Relaxed structures: KNaLaNbO5

Films of KNaLaNbO5 with (100) faces were cut to different thicknesses. Each has the bulk's composition, and bare surfaces. The in-plane lattice was held at the bulk's, and all atoms relaxed.

KNaLaNbO5 (P4/nmm), relaxed in HSE06:
{"group": "P4/nmm", "origin": 2, "cell": {"a": 5.791, "c": 8.306}, "sites": [["K", "2a", 0.25, 0.75, 0], ["La", "2b", 0.25, 0.75, 0.5], ["Na", "2c", 0.25, 0.25, 0.7603], ["Nb", "2c", 0.25, 0.25, 0.2551], ["O", "2c", 0.25, 0.25, 0.0353], ["O", "8j", 0.0229, 0.0229, 0.3255]]}

KNaLaNbO5 (P4/nmm), relaxed in r2SCAN+rVV10:
{"group": "P4/nmm", "origin": 2, "cell": {"a": 5.776, "c": 8.215}, "sites": [["K", "2a", 0.25, 0.75, 0], ["La", "2b", 0.25, 0.75, 0.5], ["Na", "2c", 0.25, 0.25, 0.7577], ["Nb", "2c", 0.25, 0.25, 0.252], ["O", "2c", 0.25, 0.25, 0.0291], ["O", "8j", 0.021, 0.021, 0.323]]}

The (100) surface of KNaLaNbO5 (P4/nmm), 5.8 Å film, relaxed in HSE06:
18
Lattice="5.7908 0 0 0 8.3018 0 0 0 18.5184" pbc="T T F"
O 1.53 5.846 6.906
O 4.261 5.846 6.906
K 0 8.093 7.581
Na 2.895 1.888 7.722
La 0 4.552 8.061
Nb 2.895 6.305 8.077
O 2.895 8.114 8.194
O 1.313 2.709 8.998
O 4.478 2.709 8.998
O 1.583 5.593 9.52
O 4.208 5.593 9.52
O 0 0.188 10.324
Nb 0 1.997 10.441
La 2.895 3.749 10.457
Na 0 6.414 10.796
K 2.895 0.209 10.937
O 1.366 2.456 11.613
O 4.425 2.456 11.613

The (100) surface of KNaLaNbO5 (P4/nmm), 5.8 Å film, relaxed in PBEsol:
18
Lattice="5.7622 0 0 0 8.2632 0 0 0 18.5184" pbc="T T F"
O 1.511 5.809 6.896
O 4.251 5.809 6.896
K 0 8.033 7.649
Na 2.881 1.91 7.68
La 0 4.524 8.066
Nb 2.881 6.276 8.074
O 2.881 8.098 8.185
O 1.316 2.694 9
O 4.447 2.694 9
O 1.566 5.569 9.519
O 4.197 5.569 9.519
O 0 0.165 10.334
Nb 0 1.987 10.444
La 2.881 3.739 10.453
Na 0 6.353 10.838
K 2.881 0.23 10.869
O 1.37 2.455 11.623
O 4.392 2.455 11.623

The (100) surface of KNaLaNbO5 (P4/nmm), 5.8 Å film, relaxed in r2SCAN:
18
Lattice="5.7961 0 0 0 8.272 0 0 0 18.5184" pbc="T T F"
O 1.527 5.824 6.885
O 4.269 5.824 6.885
K 0 8.068 7.632
Na 2.898 1.914 7.687
La 0 4.528 8.049
Nb 2.898 6.291 8.065
O 2.898 8.112 8.179
O 1.321 2.684 9.001
O 4.475 2.684 9.001
O 1.577 5.588 9.517
O 4.219 5.588 9.517
O 0 0.16 10.34
Nb 0 1.981 10.454
La 2.898 3.744 10.469
Na 0 6.358 10.832
K 2.898 0.204 10.886
O 1.371 2.448 11.633
O 4.425 2.448 11.633

The (100) surface of KNaLaNbO5 (P4/nmm), 5.8 Å film, relaxed in r2SCAN+rVV10:
18
Lattice="5.7741 0 0 0 8.2171 0 0 0 18.5184" pbc="T T F"
O 1.519 5.776 6.875
O 4.255 5.776 6.875
Na 2.887 1.926 7.664
K 0 8.024 7.667
La 0 4.491 8.048
Nb 2.887 6.253 8.053
O 2.887 8.073 8.159
O 1.319 2.654 9.009
O 4.455 2.654 9.009
O 1.568 5.563 9.51
O 4.206 5.563 9.51
O 0 0.144 10.359
Nb 0 1.964 10.465
La 2.887 3.726 10.47
K 2.887 0.193 10.852
Na 0 6.291 10.855
O 1.368 2.441 11.643
O 4.406 2.441 11.643

The (100) surface of KNaLaNbO5 (P4/nmm), 8.6 Å film, relaxed in HSE06:
27
Lattice="5.7908 0 0 0 8.3018 0 0 0 21.3995" pbc="T T F"
K 0 7.438 5.874
O 1.527 5.512 6.556
O 4.264 5.512 6.556
O 2.895 8.036 7.382
Nb 2.895 6.228 7.63
La 0 4.514 8.039
Na 2.895 1.762 8.216
O 1.602 5.795 9.155
O 4.189 5.795 9.155
O 1.317 2.859 9.376
O 4.473 2.859 9.376
O 0 0.448 10.7
Nb 0 2.23 10.7
La 2.895 4.313 10.7
Na 0 6.579 10.7
K 2.895 7.885 10.7
O 1.317 2.859 12.024
O 4.473 2.859 12.024
O 1.602 5.795 12.245
O 4.189 5.795 12.245
Na 2.895 1.762 13.183
La 0 4.514 13.361
Nb 2.895 6.228 13.769
O 2.895 8.036 14.017
O 1.527 5.512 14.844
O 4.264 5.512 14.844
K 0 7.438 15.525

The (100) surface of KNaLaNbO5 (P4/nmm), 8.6 Å film, relaxed in PBEsol:
27
Lattice="5.7622 0 0 0 8.2632 0 0 0 21.3995" pbc="T T F"
K 0 7.414 5.957
O 1.509 5.47 6.562
O 4.254 5.47 6.562
O 2.881 8.012 7.369
Nb 2.881 6.197 7.64
La 0 4.482 8.048
Na 2.881 1.775 8.194
O 1.587 5.77 9.168
O 4.175 5.77 9.168
O 1.321 2.854 9.373
O 4.441 2.854 9.373
O 0 0.428 10.7
Nb 0 2.221 10.7
La 2.881 4.293 10.7
Na 0 6.528 10.7
K 2.881 7.845 10.7
O 1.321 2.854 12.026
O 4.441 2.854 12.026
O 1.587 5.77 12.231
O 4.175 5.77 12.231
Na 2.881 1.775 13.206
La 0 4.482 13.351
Nb 2.881 6.197 13.759
O 2.881 8.012 14.03
O 1.509 5.47 14.838
O 4.254 5.47 14.838
K 0 7.414 15.443

The (100) surface of KNaLaNbO5 (P4/nmm), 8.6 Å film, relaxed in r2SCAN:
27
Lattice="5.7961 0 0 0 8.272 0 0 0 21.3995" pbc="T T F"
K 0 7.483 5.987
O 1.524 5.488 6.543
O 4.272 5.488 6.543
O 2.898 8.026 7.364
Nb 2.898 6.207 7.624
La 0 4.479 8.023
Na 2.898 1.772 8.194
O 1.596 5.776 9.156
O 4.2 5.776 9.156
O 1.325 2.829 9.369
O 4.471 2.829 9.369
O 0 0.407 10.7
Nb 0 2.199 10.7
La 2.898 4.294 10.7
Na 0 6.519 10.7
K 2.898 7.874 10.7
O 1.325 2.829 12.031
O 4.471 2.829 12.031
O 1.596 5.776 12.243
O 4.2 5.776 12.243
Na 2.898 1.772 13.206
La 0 4.479 13.377
Nb 2.898 6.207 13.775
O 2.898 8.026 14.036
O 1.524 5.488 14.856
O 4.272 5.488 14.856
K 0 7.483 15.412

The (100) surface of KNaLaNbO5 (P4/nmm), 8.6 Å film, relaxed in r2SCAN+rVV10:
27
Lattice="5.7741 0 0 0 8.2171 0 0 0 21.3995" pbc="T T F"
K 0 7.479 6.075
O 1.517 5.445 6.55
O 4.257 5.445 6.55
O 2.887 7.983 7.363
Nb 2.887 6.165 7.631
La 0 4.434 8.023
Na 2.887 1.777 8.174
O 1.586 5.738 9.161
O 4.188 5.738 9.161
O 1.324 2.797 9.37
O 4.45 2.797 9.37
O 0 0.379 10.7
Nb 0 2.169 10.7
La 2.887 4.264 10.7
Na 0 6.453 10.7
K 2.887 7.845 10.7
O 1.324 2.797 12.03
O 4.45 2.797 12.03
O 1.586 5.738 12.239
O 4.188 5.738 12.239
Na 2.887 1.777 13.226
La 0 4.434 13.377
Nb 2.887 6.165 13.769
O 2.887 7.983 14.036
O 1.517 5.445 14.85
O 4.257 5.445 14.85
K 0 7.479 15.324

The (100) surface of KNaLaNbO5 (P4/nmm), 11.5 Å film, relaxed in HSE06:
36
Lattice="5.7908 0 0 0 8.3018 0 0 0 24.2806" pbc="T T F"
K 0 7.358 5.927
O 1.531 5.427 6.581
O 4.26 5.427 6.581
O 2.895 7.937 7.434
Nb 2.895 6.128 7.674
La 0 4.413 8.042
Na 2.895 1.706 8.122
O 1.601 5.674 9.188
O 4.19 5.674 9.188
O 1.321 2.726 9.322
O 4.47 2.726 9.322
Nb 0 2.107 10.653
La 2.895 4.166 10.705
K 2.895 7.97 10.669
O 0 0.309 10.788
Na 0 6.391 10.759
O 1.305 2.713 11.961
O 4.485 2.713 11.961
O 1.59 5.589 12.319
O 4.201 5.589 12.319
Na 2.895 1.91 13.522
O 2.895 7.993 13.492
K 0 0.332 13.612
La 0 4.135 13.576
Nb 2.895 6.194 13.628
O 1.574 5.576 14.959
O 4.216 5.576 14.959
O 1.295 2.628 15.093
O 4.496 2.628 15.093
La 2.895 3.889 16.239
Na 0 6.596 16.159
Nb 0 2.174 16.607
O 0 0.365 16.847
O 1.364 2.875 17.699
O 4.426 2.875 17.699
K 2.895 0.944 18.354

The (100) surface of KNaLaNbO5 (P4/nmm), 11.5 Å film, relaxed in PBEsol:
36
Lattice="5.7622 0 0 0 8.2632 0 0 0 24.2806" pbc="T T F"
K 0 7.297 5.988
O 1.514 5.362 6.591
O 4.248 5.362 6.591
O 2.881 7.896 7.42
Nb 2.881 6.08 7.686
Na 2.881 1.704 8.105
La 0 4.363 8.058
O 1.585 5.636 9.203
O 4.177 5.636 9.203
O 1.326 2.705 9.335
O 4.436 2.705 9.335
Nb 0 2.091 10.671
La 2.881 4.139 10.71
K 2.881 7.928 10.672
O 0 0.282 10.819
Na 0 6.339 10.759
O 1.308 2.706 11.981
O 4.454 2.706 11.981
O 1.573 5.557 12.3
O 4.189 5.557 12.3
Na 2.881 1.924 13.522
O 2.881 7.981 13.462
K 0 0.335 13.609
La 0 4.125 13.571
Nb 2.881 6.172 13.609
O 1.555 5.558 14.946
O 4.207 5.558 14.946
O 1.296 2.627 15.078
O 4.466 2.627 15.078
La 2.881 3.9 16.222
Na 0 6.56 16.176
Nb 0 2.184 16.595
O 0 0.367 16.861
O 1.367 2.901 17.69
O 4.395 2.901 17.69
K 2.881 0.966 18.292

The (100) surface of KNaLaNbO5 (P4/nmm), 11.5 Å film, relaxed in r2SCAN:
36
Lattice="5.7961 0 0 0 8.272 0 0 0 24.2806" pbc="T T F"
K 0 7.401 6.04
O 1.528 5.402 6.567
O 4.268 5.402 6.567
O 2.898 7.928 7.414
Nb 2.898 6.108 7.666
La 0 4.378 8.025
Na 2.898 1.721 8.093
O 1.594 5.657 9.187
O 4.202 5.657 9.187
O 1.33 2.697 9.317
O 4.467 2.697 9.317
Nb 0 2.081 10.657
La 2.898 4.15 10.702
K 2.898 7.963 10.663
O 0 0.273 10.797
Na 0 6.344 10.753
O 1.313 2.69 11.972
O 4.483 2.69 11.972
O 1.585 5.582 12.309
O 4.211 5.582 12.309
Na 2.898 1.928 13.527
O 2.898 7.999 13.483
K 0 0.309 13.618
La 0 4.122 13.578
Nb 2.898 6.191 13.624
O 1.568 5.576 14.963
O 4.228 5.576 14.963
O 1.304 2.615 15.094
O 4.492 2.615 15.094
Na 0 6.552 16.188
La 2.898 3.894 16.255
Nb 0 2.164 16.615
O 0 0.344 16.866
O 1.37 2.87 17.713
O 4.426 2.87 17.713
K 2.898 0.871 18.24

The (100) surface of KNaLaNbO5 (P4/nmm), 11.5 Å film, relaxed in r2SCAN+rVV10:
36
Lattice="5.7741 0 0 0 8.2171 0 0 0 24.2806" pbc="T T F"
K 0 7.407 6.143
O 1.521 5.367 6.579
O 4.253 5.367 6.579
O 2.887 7.894 7.421
Nb 2.887 6.074 7.677
La 0 4.342 8.03
Na 2.887 1.738 8.072
O 1.584 5.626 9.196
O 4.19 5.626 9.196
O 1.329 2.67 9.323
O 4.445 2.67 9.323
Nb 0 2.058 10.663
La 2.887 4.125 10.706
K 2.887 7.938 10.661
O 0 0.254 10.805
Na 0 6.289 10.757
O 1.313 2.667 11.976
O 4.461 2.667 11.976
O 1.574 5.55 12.305
O 4.2 5.55 12.305
Na 2.887 1.928 13.524
O 2.887 7.964 13.475
K 0 0.279 13.62
La 0 4.092 13.575
Nb 2.887 6.159 13.618
O 1.558 5.547 14.958
O 4.216 5.547 14.958
O 1.303 2.591 15.084
O 4.471 2.591 15.084
Na 0 6.479 16.209
La 2.887 3.876 16.25
Nb 0 2.143 16.603
O 0 0.323 16.86
O 1.366 2.85 17.701
O 4.408 2.85 17.701
K 2.887 0.81 18.138
